Cubic InGa4Bi from first principles

The starting structure is a calculated one from the Alexandria database (agm001175554).

Our DFT code relaxed the cell in PBEsol, with our DFT code's soft PAW datasets, plane waves to 420 eV, Gaussian smearing of 0.1 eV. A copy was also relaxed with the machine-learned potential MACE-MPA-0, r2SCAN (our DFT code) and the hybrid HSE06 (our DFT code).

Computing times, on virtual CPUs of a shared AMD EPYC server
Method | k-points | One run
PBEsol (our DFT code) | 9×9×9 | 37 s on 1 CPU
r2SCAN (our DFT code) | 9×9×9 | 30 s on 1 CPU
r2SCAN (GPAW) | 9×9×9 | not given
HSE06 (our DFT code) | 9×9×9 | 55 s on 12 CPUs
MACE-MPA-0 | n/a | under 1 s on 1 CPU
One run is the wall time to compute the 6-atom cell from scratch, at fixed geometry with those k-points, plus any analysis of its bands, orbitals and charges, which differs between methods.

PBEsol: This metal's shear constants change too much with the k-mesh or smearing to give. HSE06 tends to make a metal's bands too wide and its moments too large, so a GGA is often nearer to measurement. The density of states is a broadened average over interpolated bands, and can be 20% or more from the value at the Fermi level itself.

Property | PBEsol | MACE-MPA-0 | r2SCAN | HSE06
Formation energy (eV/atom) | 0.066 | 0.052 | 0.189 | 0.111
Density of states within 0.4 eV of E_F (states/eV per atom) | 0.47 | n/a | 0.45 | 0.42

At 0 K, MACE-MPA-0 finds almost no stiffness against one strain. In PBEsol it is unstable against its elements.

data_InGa4Bi
_symmetry_space_group_name_H-M 'F-43m'
_symmetry_Int_Tables_number 216
_cell_length_a 8.019
_cell_length_b 8.019
_cell_length_c 8.019
_cell_angle_alpha 90
_cell_angle_beta 90
_cell_angle_gamma 90
loop_
_atom_site_label
_atom_site_fract_x
_atom_site_fract_y
_atom_site_fract_z
Ga1 0.1256 0.1256 0.6256
In1 0 0 0
Bi1 0.25 0.25 0.25